Relaxed structures: CsMnFeCl6

The Fe and Mn atoms of CsMnFeCl6 were arranged in different patterns on the sites that they share. All patterns used one cell of 18 atoms with 4 of these sites, and the atoms and the lattice relaxed.

CsMnFeCl6 (P312), spin-polarized, not the ground state, relaxed in r2SCAN:
{"group": "P312", "cell": {"a": 6.419, "c": 7.849}, "sites": [["Cl", "6l", 0.0152, 0.3786, 0.6778], ["Cs", "1a", 0, 0, 0], ["Fe", "1d", "1/3", "2/3", 0.5], ["Mn", "1f", "2/3", "1/3", 0.5]]}

CsMnFeCl6 (P-31c), spin-polarized, not the ground state, relaxed in PBEsol:
{"group": "P-31c", "cell": {"a": 6.311, "c": 15.419}, "sites": [["Cl", "12i", 0.006, 0.3783, 0.6602], ["Cs", "2b", 0, 0, 0], ["Fe", "2d", "1/3", "2/3", 0.75], ["Mn", "2c", "1/3", "2/3", 0.25]]}

CsMnFeCl6 (P-31m), spin-polarized, relaxed in PBEsol:
{"group": "P-31m", "cell": {"a": 6.308, "c": 15.378}, "sites": [["Cl", "6k", 0, 0.3759, 0.9115], ["Cl", "6k", 0, 0.3782, 0.4094], ["Cs", "2e", 0, 0, 0.2507], ["Fe", "2c", "1/3", "2/3", 0], ["Mn", "2d", "1/3", "2/3", 0.5]]}
